Computed properties of Nb5MoC3N3 (P3m1)

The starting structure is that of NbN (P6_3/mmc), with 1/2 of the N replaced by C and 1/6 of the Nb replaced by Mo in one ordered arrangement.

How was it computed?
The geometry is from PBEsol (GPAW, 850 eV cutoff) under symmetry constraints. Values from the machine-learned potential SevenNet-l3i5 follow a separate relaxation.

Computing times, on virtual CPUs of a shared server
Method | k-points | One run
PBEsol (GPAW) | 12×12×2 | 2.5 min on 8 CPUs
LAK (VASP) | 12×12×2 | not given
SevenNet-l3i5 | n/a | under 1 s on 1 CPU
One run is the wall time to compute the 12-atom cell from scratch, at fixed geometry with those k-points, plus any analysis of its bands, orbitals and charges, which differs between methods.

The density of states is a broadened average over interpolated bands, and can be 20% or more from the value at the Fermi level itself. The formation energy's elemental references include diamond-cubic C.

Where are the atoms?
data_Nb5MoC3N3
_symmetry_space_group_name_H-M 'P3m1'
_symmetry_Int_Tables_number 156
_cell_length_a 2.985
_cell_length_b 2.985
_cell_length_c 16.313
_cell_angle_alpha 90
_cell_angle_beta 90
_cell_angle_gamma 120
loop_
_atom_site_label
_atom_site_fract_x
_atom_site_fract_y
_atom_site_fract_z
C1 0 0 0.1674
C2 0 0 0.4966
C3 0 0 0.8331
N1 0 0 0.0002
N2 0 0 0.3366
N3 0 0 0.666
Nb1 0.6667 0.3333 0.2483
Nb2 0.3333 0.6667 0.0851
Nb3 0.6667 0.3333 0.5829
Nb4 0.6667 0.3333 0.9152
Nb5 0.3333 0.6667 0.7509
Mo1 0.3333 0.6667 0.4176

What is known of its stability?
At 0 K, SevenNet-l3i5 finds no imaginary vibration in a supercell of 48 atoms.

What does the calculation predict?
Formation energy (eV/atom): PBEsol gives −0.869, SevenNet-l3i5 gives −0.652
Volume per atom (Å³): PBEsol gives 10.49, SevenNet-l3i5 gives 11.04
Bulk modulus (GPa): SevenNet-l3i5 gives 297
Density of states within 0.4 eV of E_F (states/eV per atom): PBEsol gives 0.38

It has no band gap in PBEsol, and the states at the Fermi level are mainly Nb d.